Relaxed structures: CdZnSe2

In CdZnSe2, one Zn atom in 7 was replaced by Mg, In or Hg. All runs used one cell of 28 atoms, in which the atoms and the lattice relaxed.

Mg substituting for Zn in CdZnSe2 (R3m), 1 in 7, relaxed in LDA (VASP):
{"group": "R3", "cell": {"a": 10.869, "c": 20.271}, "sites": [["Cd", "3a", 0, 0, 0.502], ["Cd", "9b", 0.0477, 0.8081, 0.1695], ["Cd", "9b", 0.141, 0.426, 0.5008], ["Mg", "3a", 0, 0, 0.9982], ["Se", "3a", 0, 0, 0.1225], ["Se", "3a", 0, 0, 0.6303], ["Se", "9b", 0.0454, 0.8073, 0.2976], ["Se", "9b", 0.0477, 0.8101, 0.7855], ["Se", "9b", 0.1347, 0.4178, 0.629], ["Se", "9b", 0.1448, 0.4288, 0.1178], ["Zn", "9b", 0.0458, 0.8105, 0.6665], ["Zn", "9b", 0.1427, 0.4316, 0.9988]]}

In substituting for Zn in CdZnSe2 (R3m), 1 in 7, relaxed in LDA (VASP):
{"group": "R3", "cell": {"a": 10.963, "c": 20.281}, "sites": [["Cd", "3a", 0, 0, 0.4979], ["Cd", "9b", 0.0488, 0.2414, 0.1667], ["Cd", "9b", 0.1394, 0.7153, 0.4974], ["In", "3a", 0, 0, 0.005], ["Se", "3a", 0, 0, 0.3694], ["Se", "3a", 0, 0, 0.8745], ["Se", "9b", 0.0491, 0.237, 0.5487], ["Se", "9b", 0.0536, 0.2613, 0.0382], ["Se", "9b", 0.1393, 0.7095, 0.3689], ["Se", "9b", 0.1439, 0.7145, 0.8804], ["Zn", "9b", 0.0413, 0.2307, 0.6678], ["Zn", "9b", 0.1426, 0.7073, 0.9997]]}

Hg substituting for Zn in CdZnSe2 (R3m), 1 in 7, relaxed in LDA (VASP):
{"group": "R3", "cell": {"a": 10.89, "c": 20.324}, "sites": [["Cd", "3a", 0, 0, 0.4981], ["Cd", "9b", 0.0486, 0.2412, 0.1667], ["Cd", "9b", 0.1397, 0.7147, 0.4966], ["Hg", "3a", 0, 0, 0.002], ["Se", "3a", 0, 0, 0.3699], ["Se", "3a", 0, 0, 0.8731], ["Se", "9b", 0.0498, 0.2377, 0.5492], ["Se", "9b", 0.0515, 0.255, 0.039], ["Se", "9b", 0.1399, 0.7115, 0.3687], ["Se", "9b", 0.1436, 0.7146, 0.8811], ["Zn", "9b", 0.044, 0.234, 0.6678], ["Zn", "9b", 0.1437, 0.7115, 0.9998]]}
